Tetragonal In4Sn2GaBi from first principles

This crystal was built from In6GaBi (P4/mmm) by replacing 33.3% of the In by Sn in an ordered pattern.

Structure relaxed by PBEsol in the program VASP. Also run on that structure: GAM (VASP). Relaxed separately: r2SCAN (VASP).

Computing times, on virtual CPUs of a shared Intel Xeon server
Method | k-points | One run
PBEsol (VASP) | 8×8×4 | 2.4 min on 2 CPUs
GAM (VASP) | 8×8×4 | 4.8 min on 1 CPU
r2SCAN (VASP) | 8×8×4 | 2.3 min on 8 CPUs
One run is the wall time to compute the 8-atom cell from scratch, at fixed geometry with those k-points, plus any analysis of its bands, orbitals and charges, which differs between methods.

Optical values are for the mean permittivity over polarisations, from direct transitions, broadened by 0.1 eV or more, and lack excitons, local fields and phonons. They have a k-mesh of their own (12×12×6), which can leave them a few per cent off. Free electrons have Gaussian fillings of 0.2 eV here, and an assumed damping of 0.1 eV. In tests on known metals, the reflectance of orange or red light was typically 5 points off, but up to 30 in coloured ones such as copper and gold. In tests on known crystals, the index and extinction at 193 nm were typically 0.1 off, and at times 0.6. GAM is a nonseparable gradient functional of the Minnesota family, made for molecules, including those with transition metals. The density of states is a broadened average over interpolated bands, and can be 20% or more from the value at the Fermi level itself.

The crystal is tetragonal (P-4m2). Its primitive cell in POSCAR format:
In4Sn2GaBi
1.0
0 0 5.1001
-5.1001 0 0
0 -7.9128 0
Ga In Sn Bi
1 4 2 1
Direct
0.5 0.5 0
0 0 0
0 0 0.5
0 0.5 0.7661
0.5 0 0.2339
0 0.5 0.2353
0.5 0 0.7647
0.5 0.5 0.5

Formation energy (eV/atom): PBEsol gives 0.027, r2SCAN gives 0.126
Volume per atom (Å³): PBEsol gives 25.73, r2SCAN gives 26.61
Reflectance at 589 nm (%): PBEsol gives 86.1, r2SCAN gives 85.2, GAM gives 90.0
Refractive index at 589 nm: PBEsol gives 1.65, r2SCAN gives 1.75, GAM gives 1.17
Extinction coefficient at 193 nm: PBEsol gives 1.93, r2SCAN gives 1.94, GAM gives 1.89
Density of states within 0.4 eV of E_F (states/eV per atom): PBEsol gives 0.50, r2SCAN gives 0.49, GAM gives 0.50

It has no band gap in PBEsol. The machine-learned potential MACE-MPA-0 has no result, as it relaxes the crystal to another structure.

In PBEsol it is unstable against its elements.